Relaxed structures: NbWSi2C4

In NbWSi2C4, every Nb atom was replaced by V or Ta. Each began in the structure of NbWSi2C4, and the atoms and the lattice relaxed within its symmetry.

NbWSi2C4 (P3m1), relaxed in SG4 (VASP):
{"group": "P3m1", "cell": {"a": 3.125, "c": 11.028}, "sites": [["C", "1a", 0, 0, 0.7563], ["C", "1b", "1/3", "2/3", 0.0288], ["C", "1b", "1/3", "2/3", 0.4784], ["C", "1c", "2/3", "1/3", 0.2525], ["Nb", "1b", "1/3", "2/3", 0.6735], ["Si", "1b", "1/3", "2/3", 0.1997], ["Si", "1c", "2/3", "1/3", 0.4267], ["W", "1a", 0, 0, 0.936]]}

VWSi2C4 (P3m1), relaxed in SG4 (VASP):
{"group": "P3m1", "cell": {"a": 3.085, "c": 10.673}, "sites": [["C", "1a", 0, 0, 0.7377], ["C", "1b", "1/3", "2/3", 0.0246], ["C", "1b", "1/3", "2/3", 0.4904], ["C", "1c", "2/3", "1/3", 0.2567], ["Si", "1b", "1/3", "2/3", 0.2012], ["Si", "1c", "2/3", "1/3", 0.4365], ["V", "1b", "1/3", "2/3", 0.6783], ["W", "1a", 0, 0, 0.9266]]}

TaWSi2C4 (P3m1), relaxed in SG4 (VASP):
{"group": "P3m1", "cell": {"a": 3.132, "c": 11.017}, "sites": [["C", "1a", 0, 0, 0.7551], ["C", "1b", "1/3", "2/3", 0.0287], ["C", "1b", "1/3", "2/3", 0.4789], ["C", "1c", "2/3", "1/3", 0.2528], ["Si", "1b", "1/3", "2/3", 0.1998], ["Si", "1c", "2/3", "1/3", 0.4268], ["Ta", "1b", "1/3", "2/3", 0.6735], ["W", "1a", 0, 0, 0.9364]]}

VWSi2C4 (P3m1), held on the lattice of NbWSi2C4, relaxed in SG4 (VASP):
{"group": "P3m1", "cell": {"a": 3.125, "c": 11.028}, "sites": [["C", "1a", 0, 0, 0.7406], ["C", "1b", "1/3", "2/3", 0.0236], ["C", "1b", "1/3", "2/3", 0.4906], ["C", "1c", "2/3", "1/3", 0.2559], ["Si", "1b", "1/3", "2/3", 0.1999], ["Si", "1c", "2/3", "1/3", 0.4356], ["V", "1b", "1/3", "2/3", 0.6789], ["W", "1a", 0, 0, 0.9269]]}

VWSi2C4 (P3m1), held on the lattice of NbWSi2C4, relaxed in HSE06 (our DFT code):
{"group": "P3m1", "cell": {"a": 3.137, "c": 11.018}, "sites": [["C", "1a", 0, 0, 0.7395], ["C", "1b", "1/3", "2/3", 0.023], ["C", "1b", "1/3", "2/3", 0.4909], ["C", "1c", "2/3", "1/3", 0.256], ["Si", "1b", "1/3", "2/3", 0.1999], ["Si", "1c", "2/3", "1/3", 0.4358], ["V", "1b", "1/3", "2/3", 0.6799], ["W", "1a", 0, 0, 0.927]]}
